Crystal record: HfCSi2Te8 (P3m1)

HfCSi2Te8 was built from SnGeSi2O8 (P3m1; itself made from SiO2 by substitution) by replacing Ge by C, then replacing O by Te, then replacing Sn by Hf.

The geometry is from PBE+D3(BJ) (420 eV cutoff) under symmetry constraints.

Computing times, on virtual CPUs of a shared Intel Xeon (Granite Rapids) server
Method | k-points | One run
PBE+D3(BJ) | 6×6×2 | 5.1 min on 1 CPU
r2SCAN | 6×6×2 | 3 min on 2 CPUs
One run is the wall time to compute the 12-atom cell from scratch, at fixed geometry with those k-points, plus any analysis of its bands, orbitals and charges, which differs between methods.

A machine-learned potential finds that this structure, once disturbed, distorts and gains at least 513 meV per atom. The density of states is a broadened average over interpolated bands, and can be 20% or more from the value at the Fermi level itself. The formation energy's elemental references include diamond-cubic C.

The crystal is trigonal (P3m1). Its primitive cell in POSCAR format:
HfCSi2Te8
1.0
7.4432 0 0
-3.7216 6.446 0
0 0 13.4283
Te Si C Hf
8 2 1 1
Direct
0.3262 0.1631 0.0482
0.8262 0.6524 0.4447
0.8262 0.1738 0.4447
0.8369 0.1631 0.0482
0 0 0.7195
0.6667 0.3333 0.2243
0.3476 0.1738 0.4447
0.8369 0.6738 0.0482
0.6667 0.3333 0.5706
0 0 0.5322
0.6667 0.3333 0.0581
0 0 0.9165

In PBE+D3(BJ) it is unstable against its elements.

Property | PBE+D3(BJ)
Formation energy (eV/atom) | 0.718
Volume per atom (Å³) | 53.69
Density of states within 0.4 eV of E_F (states/eV per atom) | 0.63

It has no band gap in PBE+D3(BJ), and the states at the Fermi level are mainly Te p.